Relaxed structures: UFe8Al4

One point defect at a time was put into UFe8Al4: Al-on-Fe antisite (site 1 of 2); Al-on-Fe antisite (site 2 of 2). The perfect cell has 26 atoms. In each cell the atoms and the lattice relaxed.

A neutral Al-on-Fe antisite (site 1 of 2) in UFe8Al4 (C2/m), 26-atom cell, spin-polarized, relaxed in PBEsol (doubtful):
26
Lattice="-4.1753 4.208 -2.3629 -4.2076 -4.2153 -2.3186 -4.2355 4.1581 7.1069" pbc="T T T"
Fe -6.325 2.047 -3.507
Al -4.261 -1.316 -2.287
Fe -6.569 -0.018 -2.312
Fe -8.388 1.867 -2.313
Fe -6.294 2.088 -1.155
Fe -2.136 2.119 -1.18
Fe -10.452 2.057 -1.13
Al -5.493 -0.016 0.037
Al -2.92 -0.016 0.017
Fe -4.2 2.309 0.004
Al -8.394 2.913 0.05
Fe -6.02 4.194 0.003
U -8.388 0.005 0.391
Fe -6.263 2.129 1.197
Fe -2.103 2.092 1.186
Al -4.152 1.284 2.34
Al -7.123 4.233 2.33
Fe -6.561 -0.056 2.359
Fe -8.444 1.819 2.374
Al -9.701 4.101 2.467
Al -6.324 2.063 3.58
Fe -6.308 6.275 3.558
Al -8.43 5.421 4.748
Fe -4.205 2.307 4.786
Fe -6.087 4.182 4.801
U -4.26 4.121 6.77

A neutral Al-on-Fe antisite (site 2 of 2) in UFe8Al4 (C2/m), 26-atom cell, spin-polarized, relaxed in PBEsol (doubtful):
26
Lattice="-4.206 4.2088 -2.3857 -4.206 -4.2088 -2.3857 -4.2129 4.2088 7.1694" pbc="T T T"
U -8.415 0.004 -4.314
Fe -6.299 2.105 -3.574
Fe -6.502 -0.011 -2.409
Al -4.226 1.295 -2.378
Fe -8.414 1.908 -2.383
Fe -6.316 2.095 -1.185
Fe -2.095 2.058 -1.186
U -8.412 0.004 -0.451
Al -5.51 -0.02 0.007
Al -2.905 -0.02 -0.001
Fe -4.208 2.296 0.003
Al -8.421 2.896 0.045
Fe -6.12 4.197 0.03
Fe -6.321 2.057 1.192
Fe -2.1 2.095 1.191
Fe -6.395 0.026 2.404
Al -4.189 1.295 2.384
Fe -8.417 1.725 2.395
Al -9.737 4.149 2.387
Al -7.098 4.149 2.403
Fe -6.304 2.067 3.591
Fe -2.117 2.105 3.58
Fe -6.324 6.276 3.585
Al -8.413 2.896 4.745
Al -4.211 2.831 4.781
Fe -6.233 4.235 4.772
